Relaxed structures: Sr2Zn4Ga3Sn

Hydrostatic pressure was applied to Sr2Zn4Ga3Sn. The atoms and the lattice relaxed at each pressure.

Sr2Zn4Ga3Sn (P-4m2), relaxed in PBEsol (VASP):
{"group": "P-4m2", "cell": {"a": 4.362, "c": 10.866}, "sites": [["Ga", "1c", 0.5, 0.5, 0.5], ["Ga", "2g", 0, 0.5, 0.8757], ["Sn", "1d", 0, 0, 0.5], ["Sr", "2g", 0, 0.5, 0.2393], ["Zn", "1a", 0, 0, 0], ["Zn", "1b", 0.5, 0.5, 0], ["Zn", "2g", 0, 0.5, 0.6472]]}

Sr2Zn4Ga3Sn (P-4m2), at 2 GPa, relaxed in r2SCAN (VASP):
{"group": "P-4m2", "cell": {"a": 4.341, "c": 10.868}, "sites": [["Ga", "1c", 0.5, 0.5, 0.5], ["Ga", "2g", 0, 0.5, 0.8751], ["Sn", "1d", 0, 0, 0.5], ["Sr", "2g", 0, 0.5, 0.2394], ["Zn", "1a", 0, 0, 0], ["Zn", "1b", 0.5, 0.5, 0], ["Zn", "2g", 0, 0.5, 0.6472]]}

Sr2Zn4Ga3Sn (P-4m2), at 2 GPa, relaxed in PBEsol (VASP):
{"group": "P-4m2", "cell": {"a": 4.313, "c": 10.77}, "sites": [["Ga", "1c", 0.5, 0.5, 0.5], ["Ga", "2g", 0, 0.5, 0.8752], ["Sn", "1d", 0, 0, 0.5], ["Sr", "2g", 0, 0.5, 0.2397], ["Zn", "1a", 0, 0, 0], ["Zn", "1b", 0.5, 0.5, 0], ["Zn", "2g", 0, 0.5, 0.6475]]}

Sr2Zn4Ga3Sn (P-4m2), at 4 GPa, relaxed in r2SCAN (VASP):
{"group": "P-4m2", "cell": {"a": 4.283, "c": 10.825}, "sites": [["Ga", "1c", 0.5, 0.5, 0.5], ["Ga", "2g", 0, 0.5, 0.8745], ["Sn", "1d", 0, 0, 0.5], ["Sr", "2g", 0, 0.5, 0.2394], ["Zn", "1a", 0, 0, 0], ["Zn", "1b", 0.5, 0.5, 0], ["Zn", "2g", 0, 0.5, 0.6481]]}

Sr2Zn4Ga3Sn (P-4m2), at 4 GPa, relaxed in PBEsol (VASP):
{"group": "P-4m2", "cell": {"a": 4.263, "c": 10.702}, "sites": [["Ga", "1c", 0.5, 0.5, 0.5], ["Ga", "2g", 0, 0.5, 0.8748], ["Sn", "1d", 0, 0, 0.5], ["Sr", "2g", 0, 0.5, 0.2398], ["Zn", "1a", 0, 0, 0], ["Zn", "1b", 0.5, 0.5, 0], ["Zn", "2g", 0, 0.5, 0.648]]}

Sr2Zn4Ga3Sn (P-4m2), at 6 GPa, relaxed in r2SCAN (VASP):
{"group": "P-4m2", "cell": {"a": 4.238, "c": 10.776}, "sites": [["Ga", "1c", 0.5, 0.5, 0.5], ["Ga", "2g", 0, 0.5, 0.8741], ["Sn", "1d", 0, 0, 0.5], ["Sr", "2g", 0, 0.5, 0.2397], ["Zn", "1a", 0, 0, 0], ["Zn", "1b", 0.5, 0.5, 0], ["Zn", "2g", 0, 0.5, 0.6486]]}

Sr2Zn4Ga3Sn (P-4m2), at 6 GPa, relaxed in PBEsol (VASP):
{"group": "P-4m2", "cell": {"a": 4.216, "c": 10.662}, "sites": [["Ga", "1c", 0.5, 0.5, 0.5], ["Ga", "2g", 0, 0.5, 0.8742], ["Sn", "1d", 0, 0, 0.5], ["Sr", "2g", 0, 0.5, 0.24], ["Zn", "1a", 0, 0, 0], ["Zn", "1b", 0.5, 0.5, 0], ["Zn", "2g", 0, 0.5, 0.6486]]}
